Orthorhombic Rb2ZnI3Cl from first principles

Rb2ZnI3Cl was built from Cs2MgI4 (I4/mmm) by replacing Cs by Rb, then replacing 25% of the I by Cl in an ordered pattern, then replacing Mg by Zn.

r2SCAN: meta-GGA DFT (our DFT code), gave the structure
HSE06: hybrid DFT (our DFT code), at the r2SCAN geometry
PBEsol: plane-wave DFT (our DFT code), relaxed for itself

Computing times, on virtual CPUs of a shared AMD EPYC server
Method | k-points | One run
r2SCAN (our DFT code) | 5×5×5 | 48 s on 1 CPU
PBEsol (our DFT code) | 5×5×5 | 35 s on 1 CPU
HSE06 (our DFT code) | 3×3×3 | 44 s on 1 CPU
DD-r2SCANH (our DFT code) | 3×3×3 | 54 s on 2 CPUs
One run is the wall time to compute the 7-atom cell from scratch, at fixed geometry with those k-points, plus any analysis of its bands, orbitals and charges, which differs between methods. One run of DD-r2SCANH (our DFT code) leaves out the run for its permittivity.

A machine-learned potential finds that this structure, once disturbed, distorts and gains at least 81 meV per atom. Spin-orbit coupling is left out of the properties listed below, though the crystal holds I. The formation energy's elemental references include the I2 molecule.

The crystal is orthorhombic (Immm). Its primitive cell in JSON:
{"lattice_angstrom": [[0.0, -5.0916, 0.0], [-5.7057, 0.0, 0.0], [2.8528, -2.5458, -9.1244]], "species": ["Zn", "Cl", "I", "I", "I", "Rb", "Rb"], "fractional": [[0.0, 0.0, 0.0], [0.5, 0.0, 0.0], [0.0, 0.5, 0.0], [0.1559, 0.8441, 0.6882], [0.8441, 0.1559, 0.3118], [0.3603, 0.6397, 0.2794], [0.6397, 0.3603, 0.7206]]}

At 0 K, r2SCAN finds it unstable, with imaginary vibration at the zone centre (down to 60i cm⁻¹), though local-orbital LDA in the program SIESTA finds no imaginary vibration at the zone centre.

Method | Band gap (eV) | Formation energy (eV/atom) | Volume per atom (Å³) | Bulk modulus (GPa)
r2SCAN | 2.02 | −1.473 | 37.87 | n/a
HSE06 | 2.56 | n/a | n/a | n/a
PBEsol | 1.63 | −1.311 | 36.42 | 16

In r2SCAN the gap is indirect; the valence edge is mainly I p; the conduction edge is mainly Zn s and I p. The hybrid DD-r2SCANH in our DFT code disagrees on the band gap, giving 3.73 eV.